Relaxed structures: Zr5TaC4

Hydrostatic pressure was applied to Zr5TaC4. The atoms and the lattice relaxed at each pressure.

Zr5TaC4 (P3m1), unstable to distortion according to a learned potential, relaxed in r2SCAN (VASP):
{"group": "P3m1", "cell": {"a": 3.3, "c": 16.361}, "sites": [["C", "1b", "1/3", "2/3", 0.082], ["C", "1b", "1/3", "2/3", 0.4169], ["C", "1c", "2/3", "1/3", 0.5907], ["C", "1c", "2/3", "1/3", 0.9062], ["Ta", "1b", "1/3", "2/3", 0.8437], ["Zr", "1a", 0, 0, 0.5031], ["Zr", "1a", 0, 0, 0.9964], ["Zr", "1b", "1/3", "2/3", 0.6624], ["Zr", "1c", "2/3", "1/3", 0.1541], ["Zr", "1c", "2/3", "1/3", 0.3446]]}

Zr5TaC4 (P3m1), unstable to distortion according to a learned potential, relaxed in PW91 (SIESTA):
{"group": "P3m1", "cell": {"a": 3.3, "c": 16.37}, "sites": [["C", "1b", "1/3", "2/3", 0.0822], ["C", "1b", "1/3", "2/3", 0.4168], ["C", "1c", "2/3", "1/3", 0.5905], ["C", "1c", "2/3", "1/3", 0.9065], ["Ta", "1b", "1/3", "2/3", 0.8432], ["Zr", "1a", 0, 0, 0.5032], ["Zr", "1a", 0, 0, 0.9961], ["Zr", "1b", "1/3", "2/3", 0.6628], ["Zr", "1c", "2/3", "1/3", 0.1544], ["Zr", "1c", "2/3", "1/3", 0.3443]]}

Zr5TaC4 (P3m1), at 1.5 GPa, relaxed in r2SCAN (VASP):
{"group": "P3m1", "cell": {"a": 3.29, "c": 16.298}, "sites": [["C", "1b", "1/3", "2/3", 0.0823], ["C", "1b", "1/3", "2/3", 0.4165], ["C", "1c", "2/3", "1/3", 0.5906], ["C", "1c", "2/3", "1/3", 0.9063], ["Ta", "1b", "1/3", "2/3", 0.8433], ["Zr", "1a", 0, 0, 0.5029], ["Zr", "1a", 0, 0, 0.9966], ["Zr", "1b", "1/3", "2/3", 0.6627], ["Zr", "1c", "2/3", "1/3", 0.1548], ["Zr", "1c", "2/3", "1/3", 0.3439]]}

Zr5TaC4 (P3m1), at 1.5 GPa, relaxed in PBE (VASP):
{"group": "P3m1", "cell": {"a": 3.291, "c": 16.323}, "sites": [["C", "1b", "1/3", "2/3", 0.0824], ["C", "1b", "1/3", "2/3", 0.4165], ["C", "1c", "2/3", "1/3", 0.5901], ["C", "1c", "2/3", "1/3", 0.9071], ["Ta", "1b", "1/3", "2/3", 0.8435], ["Zr", "1a", 0, 0, 0.503], ["Zr", "1a", 0, 0, 0.9963], ["Zr", "1b", "1/3", "2/3", 0.6623], ["Zr", "1c", "2/3", "1/3", 0.1546], ["Zr", "1c", "2/3", "1/3", 0.3441]]}

Zr5TaC4 (P3m1), at 1.5 GPa, relaxed in PW91 (SIESTA):
{"group": "P3m1", "cell": {"a": 3.289, "c": 16.307}, "sites": [["C", "1b", "1/3", "2/3", 0.0826], ["C", "1b", "1/3", "2/3", 0.4164], ["C", "1c", "2/3", "1/3", 0.5904], ["C", "1c", "2/3", "1/3", 0.9066], ["Ta", "1b", "1/3", "2/3", 0.8427], ["Zr", "1a", 0, 0, 0.503], ["Zr", "1a", 0, 0, 0.9963], ["Zr", "1b", "1/3", "2/3", 0.6631], ["Zr", "1c", "2/3", "1/3", 0.1553], ["Zr", "1c", "2/3", "1/3", 0.3435]]}

Zr5TaC4 (P3m1), at 3 GPa, relaxed in r2SCAN (VASP):
{"group": "P3m1", "cell": {"a": 3.279, "c": 16.239}, "sites": [["C", "1b", "1/3", "2/3", 0.0827], ["C", "1b", "1/3", "2/3", 0.4162], ["C", "1c", "2/3", "1/3", 0.5906], ["C", "1c", "2/3", "1/3", 0.9064], ["Ta", "1b", "1/3", "2/3", 0.8429], ["Zr", "1a", 0, 0, 0.5027], ["Zr", "1a", 0, 0, 0.9968], ["Zr", "1b", "1/3", "2/3", 0.663], ["Zr", "1c", "2/3", "1/3", 0.1556], ["Zr", "1c", "2/3", "1/3", 0.3432]]}

Zr5TaC4 (P3m1), at 3 GPa, relaxed in PBE (VASP):
{"group": "P3m1", "cell": {"a": 3.28, "c": 16.262}, "sites": [["C", "1b", "1/3", "2/3", 0.0828], ["C", "1b", "1/3", "2/3", 0.4162], ["C", "1c", "2/3", "1/3", 0.5901], ["C", "1c", "2/3", "1/3", 0.9072], ["Ta", "1b", "1/3", "2/3", 0.843], ["Zr", "1a", 0, 0, 0.5028], ["Zr", "1a", 0, 0, 0.9965], ["Zr", "1b", "1/3", "2/3", 0.6627], ["Zr", "1c", "2/3", "1/3", 0.1554], ["Zr", "1c", "2/3", "1/3", 0.3434]]}

Zr5TaC4 (P3m1), at 3 GPa, relaxed in PW91 (SIESTA):
{"group": "P3m1", "cell": {"a": 3.278, "c": 16.247}, "sites": [["C", "1b", "1/3", "2/3", 0.0829], ["C", "1b", "1/3", "2/3", 0.4161], ["C", "1c", "2/3", "1/3", 0.5904], ["C", "1c", "2/3", "1/3", 0.9066], ["Ta", "1b", "1/3", "2/3", 0.8421], ["Zr", "1a", 0, 0, 0.5029], ["Zr", "1a", 0, 0, 0.9965], ["Zr", "1b", "1/3", "2/3", 0.6635], ["Zr", "1c", "2/3", "1/3", 0.1561], ["Zr", "1c", "2/3", "1/3", 0.3428]]}

Zr5TaC4 (P3m1), at 4.5 GPa, relaxed in r2SCAN (VASP):
{"group": "P3m1", "cell": {"a": 3.269, "c": 16.183}, "sites": [["C", "1b", "1/3", "2/3", 0.083], ["C", "1b", "1/3", "2/3", 0.4159], ["C", "1c", "2/3", "1/3", 0.5905], ["C", "1c", "2/3", "1/3", 0.9065], ["Ta", "1b", "1/3", "2/3", 0.8425], ["Zr", "1a", 0, 0, 0.5025], ["Zr", "1a", 0, 0, 0.9969], ["Zr", "1b", "1/3", "2/3", 0.6633], ["Zr", "1c", "2/3", "1/3", 0.1563], ["Zr", "1c", "2/3", "1/3", 0.3426]]}

Zr5TaC4 (P3m1), at 4.5 GPa, relaxed in PBE (VASP):
{"group": "P3m1", "cell": {"a": 3.269, "c": 16.206}, "sites": [["C", "1b", "1/3", "2/3", 0.0831], ["C", "1b", "1/3", "2/3", 0.4159], ["C", "1c", "2/3", "1/3", 0.5901], ["C", "1c", "2/3", "1/3", 0.9072], ["Ta", "1b", "1/3", "2/3", 0.8425], ["Zr", "1a", 0, 0, 0.5026], ["Zr", "1a", 0, 0, 0.9967], ["Zr", "1b", "1/3", "2/3", 0.6631], ["Zr", "1c", "2/3", "1/3", 0.1561], ["Zr", "1c", "2/3", "1/3", 0.3427]]}

Zr5TaC4 (P3m1), at 4.5 GPa, relaxed in PW91 (SIESTA):
{"group": "P3m1", "cell": {"a": 3.267, "c": 16.192}, "sites": [["C", "1b", "1/3", "2/3", 0.0833], ["C", "1b", "1/3", "2/3", 0.4158], ["C", "1c", "2/3", "1/3", 0.5904], ["C", "1c", "2/3", "1/3", 0.9067], ["Ta", "1b", "1/3", "2/3", 0.8417], ["Zr", "1a", 0, 0, 0.5027], ["Zr", "1a", 0, 0, 0.9967], ["Zr", "1b", "1/3", "2/3", 0.6638], ["Zr", "1c", "2/3", "1/3", 0.1569], ["Zr", "1c", "2/3", "1/3", 0.3421]]}
